Relaxed structures: MoTe2

Hydrostatic pressure was applied to MoTe2. The atoms and the lattice relaxed at each pressure.

MoTe2 (P21/m), at 0.5 GPa, relaxed in r2SCAN+D3(BJ) (VASP):
{"group": "P2_1/m", "cell": {"a": 6.321, "b": 3.495, "c": 13.766, "beta": 93.46}, "sites": [["Mo", "2e", 0.1792, 0.75, 0.4933], ["Mo", "2e", 0.319, 0.25, 0.9923], ["Te", "2e", 0.0614, 0.25, 0.3511], ["Te", "2e", 0.0872, 0.75, 0.104], ["Te", "2e", 0.4043, 0.75, 0.8507], ["Te", "2e", 0.4419, 0.25, 0.6043]]}

MoTe2 (P21/m), at 0.5 GPa, relaxed in rev-vdW-DF2 (VASP):
{"group": "P2_1/m", "cell": {"a": 6.344, "b": 3.495, "c": 13.636, "beta": 93.56}, "sites": [["Mo", "2e", 0.1791, 0.75, 0.4933], ["Mo", "2e", 0.3193, 0.25, 0.992], ["Te", "2e", 0.0599, 0.25, 0.3483], ["Te", "2e", 0.0873, 0.75, 0.1049], ["Te", "2e", 0.4052, 0.75, 0.8478], ["Te", "2e", 0.4427, 0.25, 0.6053]]}

MoTe2 (P21/m), at 1 GPa, relaxed in r2SCAN+D3(BJ) (VASP):
{"group": "P2_1/m", "cell": {"a": 6.32, "b": 3.492, "c": 13.594, "beta": 93.68}, "sites": [["Mo", "2e", 0.1794, 0.75, 0.4935], ["Mo", "2e", 0.3188, 0.25, 0.9922], ["Te", "2e", 0.0606, 0.25, 0.3495], ["Te", "2e", 0.0881, 0.75, 0.1048], ["Te", "2e", 0.4035, 0.75, 0.849], ["Te", "2e", 0.4429, 0.25, 0.6051]]}

MoTe2 (P21/m), at 1 GPa, relaxed in rev-vdW-DF2 (VASP):
{"group": "P2_1/m", "cell": {"a": 6.337, "b": 3.49, "c": 13.512, "beta": 93.8}, "sites": [["Mo", "2e", 0.1792, 0.75, 0.4934], ["Mo", "2e", 0.319, 0.25, 0.9919], ["Te", "2e", 0.0588, 0.25, 0.347], ["Te", "2e", 0.0882, 0.75, 0.1057], ["Te", "2e", 0.4044, 0.75, 0.8464], ["Te", "2e", 0.4439, 0.25, 0.606]]}

MoTe2 (P21/m), at 2 GPa, relaxed in r2SCAN+D3(BJ) (VASP):
{"group": "P2_1/m", "cell": {"a": 6.309, "b": 3.482, "c": 13.37, "beta": 94.08}, "sites": [["Mo", "2e", 0.1796, 0.75, 0.4936], ["Mo", "2e", 0.3184, 0.25, 0.992], ["Te", "2e", 0.0588, 0.25, 0.3472], ["Te", "2e", 0.0896, 0.75, 0.106], ["Te", "2e", 0.4022, 0.75, 0.8465], ["Te", "2e", 0.445, 0.25, 0.6064]]}

MoTe2 (P21/m), at 2 GPa, relaxed in rev-vdW-DF2 (VASP):
{"group": "P2_1/m", "cell": {"a": 6.322, "b": 3.479, "c": 13.333, "beta": 94.24}, "sites": [["Mo", "2e", 0.1794, 0.75, 0.4935], ["Mo", "2e", 0.3186, 0.25, 0.9917], ["Te", "2e", 0.0568, 0.25, 0.3451], ["Te", "2e", 0.09, 0.75, 0.1069], ["Te", "2e", 0.4027, 0.75, 0.8443], ["Te", "2e", 0.4462, 0.25, 0.6073]]}
